Computed properties of K2TeBrF6 (Fm-3m)

This crystal was modelled from Cs2SeBrF6 (Fm-3m; itself made from Cs2SeClF6 by substitution) by replacing Se by Te, then replacing Cs by K.

We optimised the atoms and lattice with plane-wave r2SCAN in VASP, keeping the symmetry. For comparison we relaxed it with PBEsol (ABINIT) and the machine-learned potential SevenNet-0.

Computing times, on virtual CPUs of a shared AMD EPYC server
Method | k-points | One run
r2SCAN (VASP) | 5×5×5 | not given
r2SCAN (GPAW) | 5×5×5 | 11 min on 4 CPUs
PBEsol (ABINIT) | 5×5×5 | not given
MS2 (VASP) | 5×5×5 | not given
SevenNet-0 | n/a | under 1 s on 1 CPU
One run is the wall time to compute the 10-atom cell from scratch, at fixed geometry with those k-points, plus any analysis of its bands, orbitals and charges, which differs between methods.

A machine-learned potential finds that this structure, once disturbed, distorts and gains at least 162 meV per atom. The formation energy's elemental references include the Br2 molecule. The density of states is a broadened average over interpolated bands, and can be 20% or more from the value at the Fermi level itself.

The crystal is cubic (Fm-3m). Its primitive cell in JSON:
{"lattice_angstrom": [[0.0, 4.9053, 4.9053], [4.9053, 0.0, 4.9053], [4.9053, 4.9053, 0.0]], "species": ["F", "F", "F", "F", "F", "F", "Te", "Br", "K", "K"], "fractional": [[0.2042, 0.7958, 0.7958], [0.2042, 0.7958, 0.2042], [0.7958, 0.2042, 0.7958], [0.7958, 0.7958, 0.2042], [0.2042, 0.2042, 0.7958], [0.7958, 0.2042, 0.2042], [0.0, 0.0, 0.0], [0.5, 0.5, 0.5], [0.25, 0.25, 0.25], [0.75, 0.75, 0.75]]}

Formation energy (eV/atom): r2SCAN gives −2.126, PBEsol gives −1.952, SevenNet-0 gives −2.034
Volume per atom (Å³): r2SCAN gives 23.61, PBEsol gives 23.49, SevenNet-0 gives 23.70
Density of states at E_F (states/eV per atom): r2SCAN gives 0.38, PBEsol gives 0.38

It has no band gap in r2SCAN, and the states at the Fermi level are mainly F p and Br p.

At 0 K, SevenNet-0 finds it unstable, with imaginary vibration at the zone centre (down to 102i cm⁻¹).